BaPdPO6 (P312)

This crystal was derived from BaPdSbO6 (P312) by replacing Sb by P.

The geometry is from r2SCAN (our DFT code, 500 eV cutoff) under symmetry constraints. Values from the hybrid HSE06 (our DFT code) and PBEsol (our DFT code) follow a separate relaxation.

Computing times, on virtual CPUs of a shared AMD EPYC server
Method | k-points | One run
r2SCAN (our DFT code) | 7×7×6 | 63 s on 1 CPU
PBEsol (our DFT code) | 7×7×6 | 33 s on 1 CPU
LAK (VASP) | 7×7×6 | not given
TM (VASP) | 7×7×6 | not given
HSE06 (our DFT code) | 7×7×6 | 76 s on 4 CPUs
One run is the wall time to compute the 9-atom cell from scratch, at fixed geometry with those k-points, plus any analysis of its bands, orbitals and charges, which differs between methods.

The formation energy's elemental references include orthorhombic P. HSE06 tends to make a metal's bands too wide and its moments too large, so a GGA is often nearer to measurement. The density of states is a broadened average over interpolated bands, and can be 20% or more from the value at the Fermi level itself.

data_BaPdPO6
_symmetry_space_group_name_H-M 'P312'
_symmetry_Int_Tables_number 149
_cell_length_a 4.933
_cell_length_b 4.933
_cell_length_c 5.773
_cell_angle_alpha 90
_cell_angle_beta 90
_cell_angle_gamma 120
loop_
_atom_site_label
_atom_site_fract_x
_atom_site_fract_y
_atom_site_fract_z
O1 0.6403 0.0416 0.327
Pd1 0.3333 0.6667 0.5
P1 0.6667 0.3333 0.5
Ba1 0 0 0

Formation energy (eV/atom): r2SCAN gives −1.730, HSE06 gives −1.522, PBEsol gives −1.704
Volume per atom (Å³): r2SCAN gives 13.52, HSE06 gives 13.35, PBEsol gives 13.36
Bulk modulus (GPa): r2SCAN gives 117, HSE06 gives 120, PBEsol gives 115
Density of states at E_F (states/eV per atom): r2SCAN gives 0.55, HSE06 gives 0.44, PBEsol gives 0.57
Shear modulus (GPa): r2SCAN gives 47, HSE06 gives 46, PBEsol gives 47
Debye temperature from elasticity (K): r2SCAN gives 428, HSE06 gives 420, PBEsol gives 424

It has no band gap in r2SCAN, and the states at the Fermi level are mainly O p and Pd d. It has none in HSE06 either.

At 0 K, PBEsol finds no imaginary vibration at the zone centre.